Relaxed structures: AgZnVO4

In AgZnVO4, a fraction x of the O atoms was replaced by S. Every composition used one cell of 7 atoms with 4 of these sites, and the atoms and the lattice relaxed.

AgZnVO4 (I-4), relaxed in PBEsol (our DFT code):
{"group": "I-4", "cell": {"a": 5.056, "c": 8.185}, "sites": [["Ag", "2a", 0, 0, 0], ["O", "8g", 0.1637, 0.2745, 0.6294], ["V", "2d", 0, 0.5, 0.75], ["Zn", "2b", 0, 0, 0.5]]}

AgZnVO4 (I-4), relaxed in PBEsol+U (SIESTA):
{"group": "I-4", "cell": {"a": 5.073, "c": 8.186}, "sites": [["Ag", "2a", 0, 0, 0], ["O", "8g", 0.1672, 0.2723, 0.6311], ["V", "2d", 0, 0.5, 0.75], ["Zn", "2b", 0, 0, 0.5]]}

AgZnVSO3 (P1), relaxed in r2SCAN (our DFT code):
7
Lattice="-4.3942 2.4737 -3.1798 -4.0145 -2.546 2.4795 4.4339 2.5341 3.1639" pbc="T T T"
Zn -4.127 0.047 -0.284
O -5.299 1.413 0.439
S -2.755 -1.154 1.06
O 1.062 3.356 1.258
O -0.822 1.21 2.041
V -1.823 0.048 2.728
Ag 4.152 2.477 3.146

AgZnVSO3 (P1), relaxed in PBEsol+U (SIESTA):
7
Lattice="-4.3721 2.4702 -2.9756 -4.2141 -2.6537 2.5414 4.4902 2.4921 2.818" pbc="T T T"
Zn -4.248 -0.035 -0.148
Ag -0.087 0.147 0.025
O -5.398 1.338 0.629
O 1.022 3.296 1.068
O -1.011 1.121 1.91
V -1.977 -0.087 2.642
S 1.696 1.111 3.814

AgZnVS2O2 (C2), relaxed in r2SCAN (our DFT code):
{"group": "C2", "cell": {"a": 7.352, "b": 9.054, "c": 5.094, "beta": 128.54}, "sites": [["Ag", "2a", 0, 0.0161, 0], ["O", "4c", 0.1355, 0.6327, 0.8515], ["S", "4c", 0.2396, 0.366, 0.4788], ["V", "2b", 0, 0.7348, 0.5], ["Zn", "2a", 0, 0.5017, 0]]}

AgZnVS2O2 (C2), relaxed in PBEsol+U (SIESTA):
{"group": "C2", "cell": {"a": 7.162, "b": 9.102, "c": 5.049, "beta": 128.86}, "sites": [["Ag", "2a", 0, 0.0161, 0], ["O", "4c", 0.148, 0.6352, 0.865], ["S", "4c", 0.2312, 0.3621, 0.4857], ["V", "2b", 0, 0.7359, 0.5], ["Zn", "2a", 0, 0.5033, 0]]}

AgZnVS3O (P1), relaxed in r2SCAN (our DFT code) (doubtful: this method may have relaxed the cell to another structure than the given one):
7
Lattice="-4.7701 2.8801 -2.5377 -4.7483 -2.6407 2.7363 4.6247 2.8054 2.7101" pbc="T T T"
S -6.157 1.492 1.274
S 1.308 4.041 1.437
S -1.258 1.408 1.521
O -3.623 -0.64 1.657
V -2.529 0.094 2.698
Zn -0.088 2.856 2.867
Ag -4.91 2.953 2.855

AgZnVS3O (P1), relaxed in PBEsol+U (SIESTA) (doubtful: this method may have relaxed the cell to another structure than the given one):
7
Lattice="-4.7924 2.7984 -2.5237 -4.7322 -2.5702 2.6427 4.6525 2.7523 2.7151" pbc="T T T"
S -6.187 1.427 1.283
S -1.288 1.419 1.402
S 1.379 4.033 1.482
O -3.632 -0.678 1.614
V -2.513 0.101 2.637
Ag -4.844 2.878 2.744
Zn -0.063 2.777 2.824

AgZnVS4 (I-4), relaxed in r2SCAN (our DFT code):
{"group": "I-4", "cell": {"a": 5.629, "c": 10.079}, "sites": [["Ag", "2a", 0, 0, 0], ["S", "8g", 0.2143, 0.2561, 0.6357], ["V", "2d", 0, 0.5, 0.75], ["Zn", "2b", 0, 0, 0.5]]}

AgZnVS4 (I-4), relaxed in PBEsol+U (SIESTA):
{"group": "I-4", "cell": {"a": 5.519, "c": 10.089}, "sites": [["Ag", "2a", 0, 0, 0], ["S", "8g", 0.2277, 0.2481, 0.6405], ["V", "2d", 0, 0.5, 0.75], ["Zn", "2b", 0, 0, 0.5]]}
